Relaxed structures: SrSnO3

In SrSnO3, one Sr atom in 8 was replaced by K, Y or Ba. All runs used one cell of 40 atoms, in which the atoms and the lattice relaxed.

SrSnO3 (Pnma), relaxed in r2SCAN+D3(BJ)-ATM+SOC:
{"group": "Pnma", "cell": {"a": 5.716, "b": 8.069, "c": 5.709}, "sites": [["O", "4c", 0.0133, 0.25, 0.0675], ["O", "8d", 0.2176, 0.0355, 0.7172], ["Sn", "4a", 0, 0, 0], ["Sr", "4c", 0.0268, 0.75, 0.4944]]}

SrSnO3 (Pnma), relaxed in HISS:
{"group": "Pnma", "cell": {"a": 5.686, "b": 8.025, "c": 5.676}, "sites": [["O", "4c", 0.0125, 0.25, 0.064], ["O", "8d", 0.2191, 0.0336, 0.7188], ["Sn", "4a", 0, 0, 0], ["Sr", "4c", 0.0253, 0.75, 0.4948]]}

K substituting for Sr in SrSnO3 (Pnma), 1 in 8, relaxed in r2SCAN:
40
Lattice="-5.7203 0 -5.7295 5.7378 0 -5.7471 0.0088 -8.0969 -5.7383" pbc="T T T"
Sr -0.109 -6.073 -14.32
O 1.28 -7.837 -13.087
O 1.324 -4.345 -13.041
O -1.553 -7.801 -12.768
O 4.152 -7.809 -12.753
O -1.577 -4.336 -12.744
O -0.092 -2.024 -11.706
Sr -2.955 -6.085 -11.477
Sr 2.774 -6.06 -11.486
Sn 0.02 -4.048 -11.485
O 0.104 -6.069 -11.119
O 1.602 -3.769 -10.201
O -1.252 -3.843 -9.871
O -1.252 -0.205 -9.871
O 2.904 -6.072 -8.953
O -2.825 -6.074 -8.944
Sr 0.103 -2.024 -8.656
Sr -0.118 -6.072 -8.582
Sn -2.869 -4.041 -8.602
Sn 2.876 -4.042 -8.607
Sn 2.876 -0.006 -8.607
O -2.77 -2.024 -8.243
O 2.772 -2.024 -8.244
O 1.315 -7.8 -7.302
O 1.271 -4.308 -7.348
O -1.562 -4.344 -7.03
O -0.076 -2.024 -6.112
Sn 0.016 -4.043 -5.733
Sr -2.722 -2.024 -5.699
Sr 2.999 -2.024 -5.716
Sn 0.016 -0.005 -5.733
O 0.096 -6.076 -5.381
O 1.656 -3.827 -4.525
O -4.136 -0.279 -4.454
O 1.656 -0.221 -4.525
O -1.327 -3.875 -4.203
O -1.327 -0.174 -4.203
K 0.083 -2.024 -2.881
Sn 2.852 -0.008 -2.872
Sn 0.002 -0.001 -0.009

K substituting for Sr in SrSnO3 (Pnma), 1 in 8, relaxed in PBEsol:
40
Lattice="-5.7275 0 -5.7202 5.739 0 -5.7317 0.0057 -8.09 -5.7259" pbc="T T T"
Sr -0.165 -6.07 -14.279
O 1.246 -7.785 -13.087
O 1.291 -4.397 -13.039
O -1.588 -7.767 -12.713
O 4.124 -7.777 -12.699
O -1.609 -4.358 -12.693
O -0.117 -2.023 -11.724
Sr -3.003 -6.077 -11.467
Sr 2.73 -6.058 -11.473
Sn 0.015 -4.047 -11.46
O 0.112 -6.065 -11.045
O 1.626 -3.734 -10.21
O -1.231 -3.797 -9.82
O -1.231 -0.248 -9.82
O -2.786 -6.069 -8.973
O 2.947 -6.066 -8.978
Sr -0.171 -6.065 -8.553
Sn -2.879 -4.037 -8.584
Sn 2.87 -4.039 -8.587
Sr 0.131 -2.023 -8.644
Sn 2.87 -0.006 -8.587
O -2.807 -2.023 -8.177
O 2.734 -2.023 -8.175
O 1.241 -4.35 -7.361
O 1.286 -7.738 -7.313
O -1.594 -4.368 -6.987
O -0.09 -2.023 -6.143
Sn 0.009 -8.088 -5.734
Sn 0.015 -4.04 -5.721
Sr -2.682 -2.023 -5.674
Sr 3.039 -2.023 -5.689
Sn 0.015 -0.005 -5.721
O 0.106 -6.07 -5.319
O 1.689 -3.804 -4.55
O 1.689 -0.241 -4.55
O -4.113 -0.311 -4.478
O -1.308 -3.82 -4.17
O -1.307 -0.225 -4.17
K 0.113 -2.023 -2.878
Sn 2.848 -0.008 -2.864

K substituting for Sr in SrSnO3 (Pnma), 1 in 8, relaxed in r2SCAN+D3(BJ)-ATM+SOC:
40
Lattice="-5.706 0 -5.7192 5.7236 0 -5.7368 0.0088 -8.0767 -5.728" pbc="T T T"
Sr -0.108 -6.058 -14.295
O 1.279 -7.812 -13.061
O 1.323 -4.338 -13.015
O -1.547 -7.779 -12.748
O 4.144 -7.787 -12.732
O -1.571 -4.328 -12.723
O -0.088 -2.019 -11.692
Sr -2.947 -6.069 -11.457
Sr 2.768 -6.046 -11.466
Sn 0.02 -4.038 -11.465
O 0.101 -6.055 -11.094
O 1.595 -3.757 -10.18
O -1.251 -3.829 -9.856
O -1.251 -0.209 -9.856
O -2.817 -6.059 -8.933
O 2.898 -6.056 -8.941
Sr -0.116 -6.057 -8.567
Sn -2.862 -4.03 -8.586
Sn 2.869 -4.032 -8.591
Sr 0.102 -2.019 -8.64
Sn 2.869 -0.006 -8.591
O -2.765 -2.019 -8.224
O 2.763 -2.019 -8.223
O 1.314 -7.777 -7.287
O 1.271 -4.303 -7.332
O -1.556 -4.336 -7.02
O -0.073 -2.019 -6.106
Sn 0.016 -4.033 -5.723
Sr -2.718 -2.019 -5.689
Sr 2.991 -2.019 -5.704
Sn 0.016 -0.006 -5.723
O 0.093 -6.06 -5.366
O 1.65 -3.815 -4.514
O 1.65 -0.224 -4.514
O -4.128 -0.281 -4.444
O -1.326 -3.857 -4.198
O -1.326 -0.181 -4.198
K 0.083 -2.019 -2.876
Sn 2.844 -0.008 -2.867
Sn 0.002 -0.001 -0.009

K substituting for Sr in SrSnO3 (Pnma), 1 in 8, relaxed in HSE06:
40
Lattice="-5.715 0 -5.7212 5.7282 0 -5.7344 0.0066 -8.0823 -5.7278" pbc="T T T"
Sr -0.121 -6.063 -14.293
O 1.273 -7.813 -13.063
O 1.317 -4.35 -13.018
O -1.557 -7.784 -12.744
O 4.142 -7.794 -12.728
O -1.58 -4.329 -12.722
O -0.094 -2.021 -11.692
Sr -2.959 -6.073 -11.459
Sr 2.762 -6.05 -11.466
Sn 0.016 -4.041 -11.465
O 0.098 -6.058 -11.09
O 1.596 -3.76 -10.182
O -1.254 -3.824 -9.853
O -1.254 -0.217 -9.853
O -2.809 -6.063 -8.938
O 2.913 -6.06 -8.944
Sr -0.128 -6.06 -8.565
Sn -2.868 -4.033 -8.586
Sn 2.869 -4.035 -8.59
Sr 0.103 -2.021 -8.642
Sn 2.869 -0.006 -8.59
O -2.783 -2.021 -8.22
O 2.76 -2.021 -8.219
O 1.311 -7.774 -7.29
O 1.267 -4.31 -7.336
O -1.563 -4.339 -7.016
O -0.077 -2.021 -6.106
Sn 0.015 -4.036 -5.724
Sr -2.715 -2.021 -5.687
Sr 3 -2.021 -5.699
Sn 0.015 -0.005 -5.724
O 0.092 -6.065 -5.362
O 1.653 -3.82 -4.516
O 1.653 -0.222 -4.516
O -4.132 -0.281 -4.448
O -1.33 -3.856 -4.199
O -1.33 -0.185 -4.199
K 0.083 -2.021 -2.876
Sn 2.847 -0.008 -2.865
Sn 0.003 0 -0.009

Y substituting for Sr in SrSnO3 (Pnma), 1 in 8, relaxed in r2SCAN:
40
Lattice="-5.7749 0 -5.7068 5.7817 0 -5.7136 0.0034 -8.0992 -5.7102" pbc="T T T"
Sn -2.862 -8.095 -14.277
Sr -0.165 -6.084 -14.228
O 1.217 -4.321 -13.102
O 1.265 -7.791 -13.028
O -1.661 -7.827 -12.613
O 4.115 -7.761 -12.622
O -1.664 -4.387 -12.618
O -0.08 -2.025 -12.066
Sr -3.091 -6.091 -11.481
Sr 2.688 -6.058 -11.484
Sn -0.001 -4.045 -11.443
O 0.101 -6.087 -11.004
O 1.659 -3.746 -10.213
O -1.244 -3.68 -9.81
O -1.244 -0.37 -9.81
O -2.76 -6.076 -9
O 3.018 -6.073 -9.004
Sn -2.866 -4.053 -8.567
Sn 2.911 -4.039 -8.558
Sr 0.23 -2.025 -8.588
Sr -0.169 -6.064 -8.518
O 2.759 -2.025 -8.151
O -3.127 -2.025 -8.141
O 1.213 -7.828 -7.392
O 1.262 -4.358 -7.318
O -1.665 -4.322 -6.903
O -0.106 -2.025 -6.131
Sn 0.001 -4.038 -5.701
Sr -2.693 -2.025 -5.661
Sr 3.08 -2.025 -5.695
Sn 0.001 -0.011 -5.701
O 0.097 -6.061 -5.293
O -4.123 -0.304 -4.499
O 1.575 -3.614 -4.403
O 1.575 -0.435 -4.403
O -1.142 -3.616 -3.969
O -1.142 -0.433 -3.969
Y 0.333 -2.025 -2.956
Sn -2.87 -0.011 -2.845
Sn -0.008 -0.005 -0.023

Y substituting for Sr in SrSnO3 (Pnma), 1 in 8, relaxed in PBEsol:
40
Lattice="-5.7807 0 -5.69 5.7881 0 -5.6974 0.0037 -8.0856 -5.6937" pbc="T T T"
Sn -2.864 -8.082 -14.237
Sr -0.192 -6.072 -14.179
O 1.202 -4.33 -13.084
O 1.254 -7.749 -13.007
O -1.677 -7.786 -12.56
O 4.104 -7.721 -12.566
O -1.68 -4.407 -12.563
O -0.102 -2.021 -12.06
Sr -3.12 -6.089 -11.455
Sr 2.665 -6.04 -11.459
Sn 0 -4.038 -11.41
O 0.129 -6.076 -10.939
O 1.677 -3.714 -10.2
O -1.23 -3.648 -9.767
O -1.23 -0.395 -9.767
O -2.74 -6.065 -9.008
O 3.044 -6.063 -9.012
Sr 0.257 -2.021 -8.577
Sr -0.195 -6.056 -8.485
Sn -2.867 -4.046 -8.543
Sn 2.916 -4.032 -8.533
O -3.146 -2.021 -8.085
O 2.744 -2.021 -8.093
O 1.198 -7.798 -7.39
O 1.25 -4.38 -7.314
O -1.68 -4.342 -6.866
O -0.134 -2.021 -6.153
Sn 0.003 -4.032 -5.685
Sr 3.112 -2.021 -5.666
Sn 0.003 -0.011 -5.685
Sr -2.668 -2.021 -5.638
O 0.126 -6.052 -5.245
O -4.111 -0.329 -4.503
O 1.585 -3.572 -4.4
O 1.585 -0.471 -4.4
O -1.129 -3.591 -3.943
O -1.129 -0.452 -3.943
Y 0.349 -2.021 -2.953
Sn -2.872 -0.01 -2.836
Sn -0.008 -0.005 -0.023

Y substituting for Sr in SrSnO3 (Pnma), 1 in 8, relaxed in r2SCAN+D3(BJ)-ATM+SOC:
40
Lattice="-5.7619 0 -5.6947 5.7684 0 -5.7011 0.0032 -8.081 -5.6979" pbc="T T T"
Sn -2.856 -8.077 -14.246
Sr -0.166 -6.071 -14.197
O 1.212 -4.312 -13.075
O 1.261 -7.772 -13.001
O -1.659 -7.808 -12.584
O 4.104 -7.743 -12.594
O -1.661 -4.378 -12.59
O -0.081 -2.02 -12.04
Sr -3.085 -6.076 -11.456
Sr 2.68 -6.045 -11.459
Sn -0.002 -4.036 -11.418
O 0.099 -6.073 -10.978
O 1.656 -3.736 -10.192
O -1.24 -3.67 -9.788
O -1.24 -0.37 -9.788
O -2.755 -6.062 -8.983
O 3.01 -6.059 -8.986
Sr 0.23 -2.02 -8.57
Sr -0.169 -6.05 -8.499
Sn -2.859 -4.044 -8.548
Sn 2.904 -4.03 -8.54
O -3.118 -2.02 -8.122
O 2.754 -2.02 -8.133
O 1.209 -7.81 -7.377
O 1.257 -4.349 -7.303
O -1.662 -4.313 -6.886
O -0.105 -2.02 -6.119
Sn 0.001 -4.03 -5.688
Sr 3.073 -2.02 -5.683
Sn 0.001 -0.011 -5.688
Sr -2.686 -2.02 -5.649
O 0.096 -6.048 -5.28
O -4.112 -0.304 -4.491
O 1.574 -3.607 -4.395
O 1.574 -0.434 -4.395
O -1.138 -3.607 -3.96
O -1.138 -0.433 -3.96
Y 0.33 -2.02 -2.949
Sn -2.864 -0.011 -2.839
Sn -0.008 -0.005 -0.022

Ba substituting for Sr in SrSnO3 (Pnma), 1 in 8, relaxed in r2SCAN:
40
Lattice="-5.7423 0 -5.7403 5.7471 0 -5.7452 0.0024 -8.1097 -5.7428" pbc="T T T"
Sn 0.012 -8.098 -17.212
Sn 2.862 -8.1 -14.359
Sr -0.143 -6.081 -14.327
O 1.264 -7.833 -13.103
O 1.291 -4.341 -13.073
O -1.588 -7.801 -12.762
O 4.158 -7.845 -12.761
O -1.586 -4.32 -12.759
O -0.075 -2.027 -11.745
Sn 0.008 -8.101 -11.5
Sr -2.997 -6.086 -11.504
Sr 2.747 -6.079 -11.507
Sn 0.01 -4.067 -11.469
O 0.096 -6.081 -11.108
O 1.609 -3.767 -10.217
O -1.26 -3.81 -9.87
O -1.26 -0.245 -9.87
O -2.812 -6.083 -8.981
O 2.932 -6.082 -8.984
Sr 0.127 -2.027 -8.665
Sn 2.881 -8.101 -8.613
Sr -0.146 -6.084 -8.584
Sn -2.864 -4.064 -8.611
Sn 2.86 -4.065 -8.617
O -2.865 -2.027 -8.241
O 2.81 -2.027 -8.247
O 1.261 -4.331 -7.361
O 1.288 -7.823 -7.33
O -1.591 -4.363 -7.019
O -0.088 -2.027 -6.111
Sn 0.005 -4.063 -5.757
Sr -2.735 -2.027 -5.711
Sr 3.026 -2.027 -5.705
O 0.094 -6.084 -5.365
O 1.631 -3.796 -4.503
O -4.138 -0.288 -4.472
O 1.631 -0.259 -4.503
O -1.317 -3.857 -4.193
O -1.317 -0.198 -4.193
Ba 0.075 -2.027 -2.881

Ba substituting for Sr in SrSnO3 (Pnma), 1 in 8, relaxed in PBEsol:
40
Lattice="-5.7434 0 -5.7319 5.7475 0 -5.736 0.002 -8.1009 -5.7339" pbc="T T T"
Sn 0.011 -8.087 -17.185
Sn 2.86 -8.091 -14.338
Sr -0.175 -6.074 -14.299
O 1.24 -7.788 -13.107
O 1.264 -4.374 -13.075
O -1.61 -7.759 -12.722
O 4.137 -7.807 -12.722
O -1.609 -4.344 -12.72
O -0.096 -2.025 -11.765
Sn 0.007 -8.094 -11.483
Sr -3.024 -6.078 -11.494
Sr 2.722 -6.074 -11.496
Sn 0.009 -4.064 -11.451
O 0.12 -6.076 -11.048
O 1.629 -3.73 -10.224
O -1.239 -3.771 -9.83
O -1.239 -0.279 -9.83
O -2.793 -6.073 -9.01
O 2.952 -6.078 -9.012
Sr 0.155 -2.025 -8.657
Sn 2.877 -8.095 -8.599
Sr -0.177 -6.078 -8.565
Sn -2.868 -4.056 -8.597
Sn 2.858 -4.061 -8.604
O -2.885 -2.025 -8.184
O 2.805 -2.025 -8.192
O 1.238 -4.364 -7.373
O 1.262 -7.777 -7.341
O -1.612 -4.392 -6.988
O -0.109 -2.025 -6.142
Sn 0.005 -4.057 -5.749
Sr -2.708 -2.025 -5.695
Sr 3.053 -2.025 -5.688
O 0.118 -6.075 -5.314
O 1.651 -3.762 -4.52
O -4.118 -0.321 -4.488
O 1.651 -0.288 -4.52
O -1.296 -3.814 -4.164
O -1.296 -0.236 -4.164
Ba 0.099 -2.025 -2.879

Ba substituting for Sr in SrSnO3 (Pnma), 1 in 8, relaxed in r2SCAN+D3(BJ)-ATM+SOC:
40
Lattice="-5.7271 0 -5.7295 5.7325 0 -5.7349 0.0027 -8.0913 -5.7322" pbc="T T T"
Sn 0.013 -8.079 -17.181
Sn 2.855 -8.082 -14.333
Sr -0.138 -6.067 -14.302
O 1.262 -7.813 -13.078
O 1.289 -4.333 -13.048
O -1.583 -7.781 -12.741
O 4.147 -7.827 -12.741
O -1.583 -4.31 -12.738
O -0.073 -2.023 -11.725
Sn 0.007 -8.083 -11.479
Sr -2.983 -6.073 -11.481
Sr 2.747 -6.064 -11.483
Sn 0.01 -4.058 -11.449
O 0.097 -6.068 -11.086
O 1.603 -3.757 -10.198
O -1.255 -3.801 -9.853
O -1.255 -0.245 -9.853
O -2.811 -6.068 -8.965
O 2.918 -6.069 -8.967
Sn 2.874 -8.084 -8.598
Sr -0.141 -6.07 -8.57
Sn -2.856 -4.053 -8.596
Sn 2.852 -4.055 -8.601
Sr 0.124 -2.023 -8.646
O -2.852 -2.023 -8.223
O 2.809 -2.023 -8.231
O 1.286 -7.804 -7.316
O 1.259 -4.324 -7.346
O -1.586 -4.356 -7.009
O -0.087 -2.023 -6.099
Sn 0.005 -4.054 -5.747
Sr -2.732 -2.023 -5.702
Sr 3.014 -2.023 -5.696
O 0.095 -6.069 -5.353
O 1.625 -3.786 -4.495
O -4.129 -0.288 -4.463
O 1.625 -0.259 -4.495
O -1.313 -3.845 -4.184
O -1.313 -0.2 -4.184
Ba 0.074 -2.023 -2.874
